Relaxed structures: V4AuC3

The amount of Ga in V4AuC3 was varied, by putting it in place of one Au atom in cells of 48 and 32 atoms. In each cell the atoms and the lattice relaxed.

V4AuC3 (P63/mmc), relaxed in PBEsol:
{"group": "P6_3/mmc", "cell": {"a": 2.898, "c": 22.921}, "sites": [["Au", "2c", "1/3", "2/3", 0.25], ["C", "2a", 0, 0, 0], ["C", "4f", "1/3", "2/3", 0.606], ["V", "4e", 0, 0, 0.1513], ["V", "4f", "1/3", "2/3", 0.0534]]}

V4AuC3 (P63/mmc), relaxed in HISS:
{"group": "P6_3/mmc", "cell": {"a": 2.875, "c": 23.027}, "sites": [["Au", "2c", "1/3", "2/3", 0.25], ["C", "2a", 0, 0, 0], ["C", "4f", "1/3", "2/3", 0.6058], ["V", "4e", 0, 0, 0.1496], ["V", "4f", "1/3", "2/3", 0.0526]]}

V4AuC3 (P63/mmc), relaxed in HSE06:
{"group": "P6_3/mmc", "cell": {"a": 2.891, "c": 23.061}, "sites": [["Au", "2c", "1/3", "2/3", 0.25], ["C", "2a", 0, 0, 0], ["C", "4f", "1/3", "2/3", 0.6056], ["V", "4e", 0, 0, 0.15], ["V", "4f", "1/3", "2/3", 0.0531]]}

Ga substituting for Au in V4AuC3 (P63/mmc), 16.7% Ga, relaxed in r2SCAN:
{"group": "P-62m", "cell": {"a": 5.056, "c": 22.998}, "sites": [["Au", "2d", "1/3", "2/3", 0.5], ["Au", "3f", 0, 0.3333, 0], ["C", "2e", 0, 0, 0.144], ["C", "4h", "1/3", "2/3", 0.1442], ["C", "6i", 0, 0.3331, 0.3574], ["C", "6i", 0, 0.6665, 0.2507], ["Ga", "1b", 0, 0, 0.5], ["V", "2e", 0, 0, 0.3043], ["V", "4h", "1/3", "2/3", 0.3041], ["V", "6i", 0, 0.3334, 0.1973], ["V", "6i", 0, 0.6665, 0.0992], ["V", "6i", 0, 0.6676, 0.4022]]}

Ga substituting for Au in V4AuC3 (P63/mmc), 16.7% Ga, relaxed in PBEsol:
{"group": "P-62m", "cell": {"a": 5.018, "c": 22.873}, "sites": [["Au", "2c", "1/3", "2/3", 0], ["Au", "3g", 0, 0.6666, 0.5], ["C", "2e", 0, 0, 0.3557], ["C", "4h", "1/3", "2/3", 0.3556], ["C", "6i", 0, 0.3335, 0.2494], ["C", "6i", 0, 0.667, 0.1431], ["Ga", "1a", 0, 0, 0], ["V", "2e", 0, 0, 0.1956], ["V", "4h", "1/3", "2/3", 0.1959], ["V", "6i", 0, 0.3329, 0.0977], ["V", "6i", 0, 0.3335, 0.4011], ["V", "6i", 0, 0.6667, 0.303]]}

Ga substituting for Au in V4AuC3 (P63/mmc), 16.7% Ga, relaxed in HISS:
{"group": "P-62m", "cell": {"a": 4.978, "c": 22.96}, "sites": [["Au", "2d", "1/3", "2/3", 0.5], ["Au", "3f", 0, 0.333, 0], ["C", "2e", 0, 0, 0.1446], ["C", "4h", "1/3", "2/3", 0.1449], ["C", "6i", 0, 0.3336, 0.3571], ["C", "6i", 0, 0.6663, 0.2509], ["Ga", "1b", 0, 0, 0.5], ["V", "2e", 0, 0, 0.3042], ["V", "4h", "1/3", "2/3", 0.3034], ["V", "6i", 0, 0.3336, 0.1981], ["V", "6i", 0, 0.6659, 0.1007], ["V", "6i", 0, 0.6675, 0.4011]]}

Ga substituting for Au in V4AuC3 (P63/mmc), 16.7% Ga, relaxed in HSE06:
{"group": "P-62m", "cell": {"a": 5.005, "c": 23.013}, "sites": [["Au", "2c", "1/3", "2/3", 0], ["Au", "3g", 0, 0.6668, 0.5], ["C", "2e", 0, 0, 0.3553], ["C", "4h", "1/3", "2/3", 0.3551], ["C", "6i", 0, 0.3336, 0.2493], ["C", "6i", 0, 0.6665, 0.1432], ["Ga", "1a", 0, 0, 0], ["V", "2e", 0, 0, 0.1957], ["V", "4h", "1/3", "2/3", 0.1961], ["V", "6i", 0, 0.3323, 0.0987], ["V", "6i", 0, 0.3338, 0.3997], ["V", "6i", 0, 0.6665, 0.3025]]}

Ga substituting for Au in V4AuC3 (P63/mmc), 25% Ga, relaxed in r2SCAN:
{"group": "P-6m2", "cell": {"a": 2.918, "c": 45.821}, "sites": [["Au", "1b", 0, 0, 0.5], ["Au", "2h", "1/3", "2/3", 0.2483], ["C", "2g", 0, 0, 0.176], ["C", "2g", 0, 0, 0.3206], ["C", "2h", "1/3", "2/3", 0.0691], ["C", "2h", "1/3", "2/3", 0.4277], ["C", "2i", "2/3", "1/3", 0.1224], ["C", "2i", "2/3", "1/3", 0.3741], ["Ga", "1a", 0, 0, 0], ["V", "2g", 0, 0, 0.0956], ["V", "2g", 0, 0, 0.401], ["V", "2h", "1/3", "2/3", 0.1494], ["V", "2h", "1/3", "2/3", 0.3473], ["V", "2i", "2/3", "1/3", 0.0461], ["V", "2i", "2/3", "1/3", 0.1984], ["V", "2i", "2/3", "1/3", 0.2981], ["V", "2i", "2/3", "1/3", 0.4502]]}

Ga substituting for Au in V4AuC3 (P63/mmc), 25% Ga, relaxed in PBEsol:
{"group": "P-6m2", "cell": {"a": 2.897, "c": 45.565}, "sites": [["Au", "1b", 0, 0, 0.5], ["Au", "2h", "1/3", "2/3", 0.2483], ["C", "2g", 0, 0, 0.1759], ["C", "2g", 0, 0, 0.3208], ["C", "2h", "1/3", "2/3", 0.0693], ["C", "2h", "1/3", "2/3", 0.4275], ["C", "2i", "2/3", "1/3", 0.1225], ["C", "2i", "2/3", "1/3", 0.3742], ["Ga", "1a", 0, 0, 0], ["V", "2g", 0, 0, 0.0957], ["V", "2g", 0, 0, 0.4011], ["V", "2h", "1/3", "2/3", 0.1495], ["V", "2h", "1/3", "2/3", 0.3473], ["V", "2i", "2/3", "1/3", 0.0461], ["V", "2i", "2/3", "1/3", 0.1986], ["V", "2i", "2/3", "1/3", 0.298], ["V", "2i", "2/3", "1/3", 0.4503]]}

Ga substituting for Au in V4AuC3 (P63/mmc), 25% Ga, relaxed in HISS:
{"group": "P-6m2", "cell": {"a": 2.875, "c": 45.645}, "sites": [["Au", "1b", 0, 0, 0.5], ["Au", "2h", "1/3", "2/3", 0.2478], ["C", "2g", 0, 0, 0.1751], ["C", "2g", 0, 0, 0.3206], ["C", "2h", "1/3", "2/3", 0.0688], ["C", "2h", "1/3", "2/3", 0.4272], ["C", "2i", "2/3", "1/3", 0.1216], ["C", "2i", "2/3", "1/3", 0.3739], ["Ga", "1a", 0, 0, 0], ["V", "2g", 0, 0, 0.0952], ["V", "2g", 0, 0, 0.4004], ["V", "2h", "1/3", "2/3", 0.1484], ["V", "2h", "1/3", "2/3", 0.3474], ["V", "2i", "2/3", "1/3", 0.0461], ["V", "2i", "2/3", "1/3", 0.1972], ["V", "2i", "2/3", "1/3", 0.2985], ["V", "2i", "2/3", "1/3", 0.4494]]}

Ga substituting for Au in V4AuC3 (P63/mmc), 25% Ga, relaxed in HSE06:
{"group": "P-6m2", "cell": {"a": 2.891, "c": 45.759}, "sites": [["Au", "1b", 0, 0, 0.5], ["Au", "2h", "1/3", "2/3", 0.248], ["C", "2g", 0, 0, 0.1753], ["C", "2g", 0, 0, 0.3208], ["C", "2h", "1/3", "2/3", 0.0691], ["C", "2h", "1/3", "2/3", 0.4273], ["C", "2i", "2/3", "1/3", 0.122], ["C", "2i", "2/3", "1/3", 0.374], ["Ga", "1a", 0, 0, 0], ["V", "2g", 0, 0, 0.0953], ["V", "2g", 0, 0, 0.4008], ["V", "2h", "1/3", "2/3", 0.149], ["V", "2h", "1/3", "2/3", 0.3473], ["V", "2i", "2/3", "1/3", 0.0463], ["V", "2i", "2/3", "1/3", 0.1976], ["V", "2i", "2/3", "1/3", 0.2984], ["V", "2i", "2/3", "1/3", 0.4496]]}
